EuFeCo3C (P6/mmm)

The starting structure is that of NdFeCo3B (P6/mmm), with Nd replaced by Eu, and B replaced by C.

Method
VASP relaxed the atoms and the lattice in PBE+U, with PBE PAW potentials (C, Fe_pv, Co, Eu), a 520 eV cutoff, Gaussian smearing of 0.1 eV, U = 6 eV on Eu f and 6×6×4 k-points along the computed cell's own vectors. The spins are collinear and spin–orbit coupling is left out, so no moment has an orbital part. An atom's moment is the part within a sphere round it, so the atoms' moments needn't add up to the cell's. In a test, such moments on V to Ni lay typically 0.2 to 0.4 μB from measured ordered moments. In a test, a search of spin orders like the one below ended with antiparallel spins for three in four known antiferromagnets, and with parallel ones for seven in eight ferromagnets.

Computing times, on virtual CPUs of a shared server
Method | k-points | Work | Runs | Total CPU time
PBE+U (VASP) | 6×6×4 | 1 cell of 12 atoms, relaxed | 5 | 38 h
A total includes any relaxation, mostly from another method's geometry, and further runs for band edges, spin states, other properties or references, whose cells and meshes can differ.

The PBE+U formation energy is against the pure elements, each relaxed by the same method, and has no fitted corrections. In a test on known compounds, such values lay typically 0.05 eV per atom from measured enthalpies, and over 0.18 in one case of ten.

Structure
The crystal is hexagonal, P6/mmm (No. 191), with a = 5.166 Å, c = 6.607 Å. These and the sites are of the conventional cell, and the computed one has 12 atoms.

Element | Site | Position | Spin moment in PBE+U (μB)
C | 2d | 1/3, 2/3, 1/2 | 0.02
Fe | 2c | 1/3, 2/3, 0 | −2.85
Co | 6i | 0, 1/2, 0.3042 | −0.74
Eu | 1a | 0, 0, 0 | 6.72
Eu | 1b | 0, 0, 1/2 | 6.64

Results
Net spin moment of the 12-atom cell: PBE+U gives 4.35 μB
Formation energy: PBE+U gives 0.040 eV/atom
Volume: PBE+U gives 12.72 Å³ per atom

In PBE+U the state given has antiparallel spins that don't cancel, and no gap or one of under 0.1 eV. Its spins started with sizes of 3 μB on Fe, 2.5 μB on Co and 7 μB on Eu. The crystal was first relaxed from a start with the spin of Eu opposed to those of the 3d metals, and one other pattern of signs was then tried at that geometry. The first state is the one given. The other had parallel spins, with a net moment of 22.44 μB for this cell, and lay 43 meV per atom of Co, Eu or Fe above it. An order that wasn't tried may lie lower. The relaxation kept the symmetry of the atoms and their starting spins. Any distortions of under 0.02 Å were then averaged out.

As the formation energy is positive, the crystal is unstable against its elements in this method.